Relaxed structures: B3Al3P5As

One point defect at a time was put into B3Al3P5As: P-on-Al antisite (next to 4 P); P vacancy (site 2 of 3); As interstitial. The perfect cell has 24 atoms. Its lattice was held, and the atoms relaxed.

A neutral P-on-Al antisite (next to 4 P) in B3Al3P5As (Pmm2), 24-atom cell, relaxed in PBE (GPAW):
{"group": "Amm2", "cell": {"a": 10.572, "b": 7.078, "c": 10.55}, "sites": [["Al", "2b", 0.5, 0, 0.4975], ["Al", "4c", 0.1729, 0, 0.5025], ["Al", "4c", 0.174, 0, 0.0038], ["As", "2a", 0, 0, 0.355], ["As", "2a", 0, 0, 0.8554], ["B", "4d", 0, 0.2497, 0.2432], ["B", "8f", 0.3342, 0.249, 0.2505], ["P", "2b", 0.5, 0, 0.0025], ["P", "4c", 0.3348, 0, 0.3529], ["P", "4c", 0.3357, 0, 0.8511], ["P", "4e", 0.5, 0.2444, 0.6482], ["P", "8f", 0.1691, 0.2494, 0.6461]]}

A neutral P vacancy (site 2 of 3) in B3Al3P5As (Pmm2), 24-atom cell, spin-polarized, relaxed in PBE (GPAW):
{"group": "Amm2", "cell": {"a": 10.572, "b": 7.078, "c": 10.55}, "sites": [["Al", "4e", 0.5, 0.202, 0.7554], ["Al", "8f", 0.1756, 0.2459, 0.7506], ["As", "4d", 0, 0.2452, 0.6043], ["B", "2a", 0, 0, 0.488], ["B", "2a", 0, 0, 0.9972], ["B", "4c", 0.2994, 0, 0.0249], ["B", "4c", 0.3332, 0, 0.4932], ["P", "2b", 0.5, 0, 0.3853], ["P", "4c", 0.165, 0, 0.8996], ["P", "4c", 0.169, 0, 0.3897], ["P", "8f", 0.3396, 0.2495, 0.5993]]}

A neutral As interstitial in B3Al3P5As (Pmm2), 24-atom cell, relaxed in PBE (GPAW):
25
Lattice="-3.539 0 -5.2751 3.539 0 -5.2751 0 -10.5724 0" pbc="T T T"
P 0.02 -1.878 -9.613
P 0.185 -9.311 -9.545
P 0.036 -4.871 -9.411
Al -1.558 -8.712 -8.107
As 0.399 -7.241 -7.231
P -1.804 -3.611 -6.466
As -1.702 -0.046 -6.548
P 1.687 -3.555 -6.434
As 1.758 -0.138 -6.442
P -2.101 -7.059 -6.267
P 2.937 -6.291 -5.653
B -0.346 -7.084 -5.268
B -0.059 -3.569 -5.34
B -0.001 -0.062 -5.258
P 0.012 -8.795 -4.24
P -0.019 -5.37 -4.237
P -0.018 -1.838 -4.222
Al -1.829 -1.897 -2.779
Al 1.825 -1.908 -2.799
Al 1.786 -5.404 -2.702
Al -1.711 -5.36 -2.596
Al -1.21 -8.666 -2.217
B -0.069 -8.07 -0.357
B -0.044 -3.444 -0.156
B 0.061 -0.284 -0.101
